Relaxed structures: CuAlSeTe

In CuAlSeTe, a fraction x of the Al atoms was replaced by Ga. Every composition used one cell of 8 atoms with 2 of these sites, and the atoms and the lattice relaxed.

CuAlSeTe (I212121), relaxed in HSE06 (VASP):
{"group": "I2_12_12_1", "cell": {"a": 5.846, "b": 5.877, "c": 11.49}, "sites": [["Al", "4c", 0, 0.25, 0.616], ["Cu", "4c", 0, 0.25, 0.114], ["Se", "4b", 0.25, 0.4895, 0.5], ["Te", "4a", 0.2443, 0, 0.25]]}

CuAlSeTe (I212121), relaxed in PBEsol (GPAW):
{"group": "I2_12_12_1", "cell": {"a": 5.787, "b": 5.802, "c": 11.472}, "sites": [["Al", "4c", 0, 0.25, 0.134], ["Cu", "4c", 0, 0.25, 0.6363], ["Se", "4a", 0.2497, 0.5, 0.75], ["Te", "4b", 0.25, 0.0132, 0.5]]}

Cu2AlGaSe2Te2 (C2), relaxed in HSE06 (VASP):
{"group": "C2", "cell": {"a": 8.337, "b": 11.58, "c": 5.877, "beta": 134.78}, "sites": [["Al", "2a", 0, 0.1346, 0], ["Cu", "2a", 0, 0.6349, 0], ["Cu", "2b", 0, 0.8626, 0.5], ["Ga", "2b", 0, 0.369, 0.5], ["Se", "4c", 0.2407, 0.249, 0.9912], ["Te", "4c", 0.2475, 0.0005, 0.505]]}

CuGaSeTe (I212121), relaxed in HSE06 (VASP):
{"group": "I2_12_12_1", "cell": {"a": 5.843, "b": 5.89, "c": 11.551}, "sites": [["Cu", "4c", 0, 0.25, 0.1128], ["Ga", "4c", 0, 0.25, 0.6183], ["Se", "4b", 0.25, 0.4937, 0.5], ["Te", "4a", 0.2391, 0, 0.25]]}

CuGaSeTe (I212121), relaxed in PBEsol (GPAW):
{"group": "I2_12_12_1", "cell": {"a": 5.79, "b": 5.805, "c": 11.523}, "sites": [["Cu", "4c", 0, 0.25, 0.1127], ["Ga", "4c", 0, 0.25, 0.6188], ["Se", "4b", 0.25, 0.4953, 0], ["Te", "4a", 0.2313, 0, 0.25]]}
